WHf3S4Se4 (Cc)

WHf3S4Se4 was built from WSn3S4Se4 (R3m; itself made from SnS2 by substitution) by replacing Sn by Hf, then rearranging the Hf and W atoms into a pattern of space group Cc.

Method
r2SCAN: meta-GGA DFT (VASP), gave the structure
PBEsol: plane-wave DFT (VASP), relaxed for itself
PET-MAD-S 1.6: machine-learned potential, relaxed for itself

Computing times, on virtual CPUs of a shared Intel Xeon server
Method | k-points | One run
r2SCAN (VASP) | 5×5×5 | 4.5 min on 16 CPUs
PBEsol (VASP) | 5×5×5 | 3.7 min on 12 CPUs
PET-MAD-S 1.6 | n/a | under 1 s on 1 CPU
One run is the wall time to compute the 24-atom cell from scratch, at fixed geometry with those k-points, plus any analysis of its bands, orbitals and charges, which differs between methods.

The formation energy's elemental references include the S8 molecule. The density of states is a broadened average over interpolated bands, and can be 20% or more from the value at the Fermi level itself.

Properties
Property | r2SCAN | PBEsol | PET-MAD-S 1.6
Formation energy (eV/atom) | −1.306 | −1.147 | −1.315
Volume per atom (Å³) | 23.05 | 21.81 | 23.06
Bulk modulus (GPa) | n/a | n/a | 44
Density of states within 0.4 eV of E_F (states/eV per atom) | 0.44 | 0.42 | n/a

It has no band gap in r2SCAN.

Stability
At 0 K, PET-MAD-S 1.6 finds no imaginary vibration at the zone centre. In r2SCAN another ordering, of space group Cm, lies 47 meV/atom lower.

Structure
Monoclinic, Cc (No. 9), with a = 12.730 Å, b = 7.196 Å, c = 12.724 Å, β = 108.4°
S 4a (0.3205, 0.260, 0.1936), 4a (0.0563, 0.243, 0.9294), 4a (0.0606, 0.004, 0.1945), 4a (0.0584, 0.514, 0.1868)
Se 4a (0.0648, 0.239, 0.4351), 4a (0.3154, 0.741, 0.1849), 4a (0.3128, 0.000, 0.9424), 4a (0.3116, 0.483, 0.4331)
Hf 4a (0.1829, 0.249, 0.8108), 4a (0.4382, 0.005, 0.3111), 4a (0.4388, 0.267, 0.0672)
W 4a (0.4397, 0.493, 0.3111)